Relaxed structures: InAl4BP6

In InAl4BP6, every P atom was replaced by N or As. Each began in the structure of InAl4BP6, and the atoms and the lattice relaxed within its symmetry.

InAl4BP6 (Cm), relaxed in r2SCAN (VASP):
{"group": "Cm", "cell": {"a": 19.89, "b": 3.811, "c": 6.637, "beta": 109.48}, "sites": [["Al", "2a", 0.0041, 0.5, 0.5105], ["Al", "2a", 0.1679, 0.5, 0.3376], ["Al", "2a", 0.3284, 0, 0.6664], ["Al", "2a", 0.3289, 0.5, 0.1622], ["B", "2a", 0.1662, 0, 0.8219], ["In", "2a", 0.0021, 0, 0.9902], ["P", "2a", 0.0455, 0.5, 0.2283], ["P", "2a", 0.0586, 0, 0.7076], ["P", "2a", 0.2006, 0.5, 0.0078], ["P", "2a", 0.2037, 0, 0.5673], ["P", "2a", 0.3696, 0.5, 0.8699], ["P", "2a", 0.3744, 0, 0.3803]]}

InAl4BP6 (Cm), relaxed in LDA (Quantum ESPRESSO):
{"group": "Cm", "cell": {"a": 19.718, "b": 3.768, "c": 6.577, "beta": 109.46}, "sites": [["Al", "2a", 0.0037, 0.5, 0.5114], ["Al", "2a", 0.1682, 0.5, 0.3371], ["Al", "2a", 0.3281, 0, 0.666], ["Al", "2a", 0.3286, 0.5, 0.1613], ["B", "2a", 0.1665, 0, 0.8237], ["In", "2a", 0.0024, 0, 0.9892], ["P", "2a", 0.0454, 0.5, 0.2281], ["P", "2a", 0.0594, 0, 0.7085], ["P", "2a", 0.2, 0.5, 0.0049], ["P", "2a", 0.2033, 0, 0.5692], ["P", "2a", 0.3702, 0.5, 0.8703], ["P", "2a", 0.3742, 0, 0.3801]]}

InAl4BP6 (Cm), relaxed in rMS-RPBEl (VASP):
{"group": "Cm", "cell": {"a": 20.017, "b": 3.834, "c": 6.678, "beta": 109.46}, "sites": [["Al", "2a", 0.0041, 0.5, 0.5113], ["Al", "2a", 0.1678, 0.5, 0.3374], ["Al", "2a", 0.3284, 0, 0.6663], ["Al", "2a", 0.3288, 0.5, 0.1618], ["B", "2a", 0.1662, 0, 0.8218], ["In", "2a", 0.0023, 0, 0.9906], ["P", "2a", 0.0454, 0.5, 0.2284], ["P", "2a", 0.0589, 0, 0.7082], ["P", "2a", 0.2004, 0.5, 0.0067], ["P", "2a", 0.2036, 0, 0.5675], ["P", "2a", 0.3698, 0.5, 0.8699], ["P", "2a", 0.3743, 0, 0.38]]}

InAl4BN6 (Cm), unstable to distortion according to a learned potential, relaxed in r2SCAN (VASP):
{"group": "Cm", "cell": {"a": 16.01, "b": 3.111, "c": 5.351, "beta": 109.11}, "sites": [["Al", "2a", 0.0067, 0.5, 0.5061], ["Al", "2a", 0.1682, 0.5, 0.9952], ["Al", "2a", 0.3276, 0, 0.9854], ["Al", "2a", 0.3281, 0.5, 0.4904], ["B", "2a", 0.1642, 0, 0.5213], ["In", "2a", 0.0007, 0, 0.0156], ["N", "2a", 0.049, 0.5, 0.8595], ["N", "2a", 0.0608, 0, 0.4259], ["N", "2a", 0.2016, 0.5, 0.385], ["N", "2a", 0.204, 0, 0.8405], ["N", "2a", 0.3628, 0.5, 0.8591], ["N", "2a", 0.3762, 0, 0.366]]}

InAl4BN6 (Cm), unstable to distortion according to a learned potential, relaxed in PBEsol (VASP):
{"group": "Cm", "cell": {"a": 16.026, "b": 3.106, "c": 5.354, "beta": 109.1}, "sites": [["Al", "2a", 0.0065, 0.5, 0.5049], ["Al", "2a", 0.1683, 0.5, 0.9954], ["Al", "2a", 0.3276, 0, 0.9861], ["Al", "2a", 0.328, 0.5, 0.4907], ["B", "2a", 0.1647, 0, 0.5199], ["In", "2a", 0.0007, 0, 0.0161], ["N", "2a", 0.0488, 0.5, 0.8596], ["N", "2a", 0.0613, 0, 0.4257], ["N", "2a", 0.2011, 0.5, 0.3875], ["N", "2a", 0.2038, 0, 0.8383], ["N", "2a", 0.3633, 0.5, 0.8597], ["N", "2a", 0.3761, 0, 0.3662]]}

InAl4BAs6 (Cm), relaxed in PBEsol (VASP):
{"group": "Cm", "cell": {"a": 20.66, "b": 3.955, "c": 6.889, "beta": 109.48}, "sites": [["Al", "2a", 0.0033, 0.5, 0.4958], ["Al", "2a", 0.1679, 0.5, 0.9987], ["Al", "2a", 0.3286, 0, 0.9907], ["Al", "2a", 0.3291, 0.5, 0.4963], ["As", "2a", 0.045, 0.5, 0.8626], ["As", "2a", 0.0582, 0, 0.4088], ["As", "2a", 0.2005, 0.5, 0.3941], ["As", "2a", 0.2038, 0, 0.8405], ["As", "2a", 0.3705, 0.5, 0.8706], ["As", "2a", 0.3741, 0, 0.3684], ["B", "2a", 0.1667, 0, 0.5091], ["In", "2a", 0.0024, 0, 0.0146]]}

InAl4BAs6 (Cm), relaxed in LDA (Quantum ESPRESSO):
{"group": "Cm", "cell": {"a": 20.489, "b": 3.923, "c": 6.832, "beta": 109.47}, "sites": [["Al", "2a", 0.0032, 0.5, 0.4955], ["Al", "2a", 0.1679, 0.5, 0.9988], ["Al", "2a", 0.3287, 0, 0.9908], ["Al", "2a", 0.3291, 0.5, 0.4964], ["As", "2a", 0.045, 0.5, 0.8625], ["As", "2a", 0.0581, 0, 0.4085], ["As", "2a", 0.2005, 0.5, 0.3941], ["As", "2a", 0.2038, 0, 0.8408], ["As", "2a", 0.3705, 0.5, 0.8707], ["As", "2a", 0.3741, 0, 0.3685], ["B", "2a", 0.1667, 0, 0.509], ["In", "2a", 0.0024, 0, 0.0145]]}

InAl4BAs6 (Cm), relaxed in rMS-RPBEl (VASP):
{"group": "Cm", "cell": {"a": 20.823, "b": 3.99, "c": 6.945, "beta": 109.46}, "sites": [["Al", "2a", 0.0037, 0.5, 0.4973], ["Al", "2a", 0.1673, 0.5, 0.9972], ["Al", "2a", 0.3288, 0, 0.9905], ["Al", "2a", 0.3294, 0.5, 0.4961], ["As", "2a", 0.0447, 0.5, 0.8634], ["As", "2a", 0.058, 0, 0.4086], ["As", "2a", 0.2009, 0.5, 0.3929], ["As", "2a", 0.2039, 0, 0.8418], ["As", "2a", 0.3702, 0.5, 0.87], ["As", "2a", 0.3743, 0, 0.3683], ["B", "2a", 0.1666, 0, 0.5095], ["In", "2a", 0.0022, 0, 0.0146]]}

InAl4BAs6 (Cm), held on the lattice of InAl4BP6, relaxed in r2SCAN (VASP):
{"group": "Cm", "cell": {"a": 19.89, "b": 3.811, "c": 6.637, "beta": 109.48}, "sites": [["Al", "2a", 0.1713, 0, 0.8358], ["Al", "2a", 0.1714, 0.5, 0.3336], ["Al", "2a", 0.3314, 0, 0.6655], ["Al", "2a", 0.4977, 0, 0.4883], ["As", "2a", 0.1258, 0.5, 0.6192], ["As", "2a", 0.1304, 0, 0.1282], ["As", "2a", 0.2961, 0.5, 0.4357], ["As", "2a", 0.2994, 0, 0.9928], ["As", "2a", 0.4416, 0.5, 0.2949], ["As", "2a", 0.4547, 0, 0.7701], ["B", "2a", 0.3322, 0.5, 0.1733], ["In", "2a", 0.498, 0.5, 0.0126]]}

InAl4BAs6 (Cm), held on the lattice of InAl4BP6, relaxed in PBEsol (VASP):
{"group": "Cm", "cell": {"a": 19.864, "b": 3.797, "c": 6.626, "beta": 109.46}, "sites": [["Al", "2a", 0.1716, 0.5, 0.3322], ["Al", "2a", 0.1719, 0, 0.8372], ["Al", "2a", 0.3308, 0, 0.6662], ["Al", "2a", 0.4988, 0, 0.4878], ["As", "2a", 0.1267, 0.5, 0.6194], ["As", "2a", 0.1291, 0, 0.1263], ["As", "2a", 0.2963, 0.5, 0.4341], ["As", "2a", 0.3002, 0, 0.9965], ["As", "2a", 0.441, 0.5, 0.2961], ["As", "2a", 0.4545, 0, 0.7686], ["B", "2a", 0.332, 0.5, 0.1727], ["In", "2a", 0.4969, 0.5, 0.0129]]}
